Relaxed structures: CrB

Films of CrB with (001) faces were cut to different thicknesses. Each has the bulk's composition, and bare surfaces. The in-plane lattice was held at the bulk's, and all atoms relaxed.

The (001) surface of CrB (Cmcm), 5.8 Å film, relaxed in PBEsol (Quantum ESPRESSO) (doubtful):
8
Lattice="4.1474 0.0009 0 -1.0102 2.7118 0 0 0 17.3442" pbc="T T F"
B -0.063 1.521 6.498
Cr 2.094 2.324 6.621
Cr 1.069 0.398 7.925
B 3.162 1.178 7.944
B -0.024 1.535 9.4
Cr 2.068 2.314 9.42
Cr 1.043 0.389 10.723
B 3.2 1.192 10.846

The (001) surface of CrB (Cmcm), 7.2 Å film, relaxed in PBEsol (Quantum ESPRESSO) (doubtful):
10
Lattice="4.1474 0.0009 0 -1.0102 2.7118 0 0 0 18.7923" pbc="T T F"
B -0.07 1.518 6.496
Cr 2.101 2.327 6.618
Cr 1.078 0.402 7.924
B 3.167 1.18 7.947
B -0.029 1.533 9.396
Cr 2.074 2.317 9.396
B 3.167 1.18 10.845
Cr 1.078 0.402 10.868
Cr 2.101 2.327 12.174
B -0.07 1.518 12.296

The (001) surface of CrB (Cmcm), 8.7 Å film, relaxed in PBEsol (Quantum ESPRESSO) (doubtful):
12
Lattice="4.1474 0.0009 0 -1.0102 2.7118 0 0 0 20.2404" pbc="T T F"
B -0.077 1.515 6.495
Cr 2.085 2.321 6.621
Cr 1.07 0.398 7.925
B 3.164 1.179 7.944
B -0.027 1.534 9.4
Cr 2.068 2.314 9.395
Cr 1.07 0.398 10.845
B 3.164 1.179 10.84
B -0.027 1.534 12.296
Cr 2.068 2.314 12.316
Cr 1.052 0.392 13.619
B 3.214 1.197 13.746

The (001) surface of CrB (Cmcm), 10.1 Å film, relaxed in PBEsol (Quantum ESPRESSO) (doubtful):
14
Lattice="4.1474 0.0009 0 -1.0102 2.7118 0 0 0 21.6885" pbc="T T F"
B -0.064 1.52 6.501
Cr 2.095 2.325 6.619
Cr 1.074 0.4 7.935
B 3.17 1.181 7.941
B -0.03 1.533 9.4
Cr 2.077 2.318 9.389
Cr 1.069 0.398 10.844
B 3.156 1.176 10.844
B -0.03 1.533 12.288
Cr 2.077 2.318 12.3
B 3.17 1.181 13.747
Cr 1.074 0.4 13.753
Cr 2.095 2.325 15.07
B -0.064 1.52 15.188
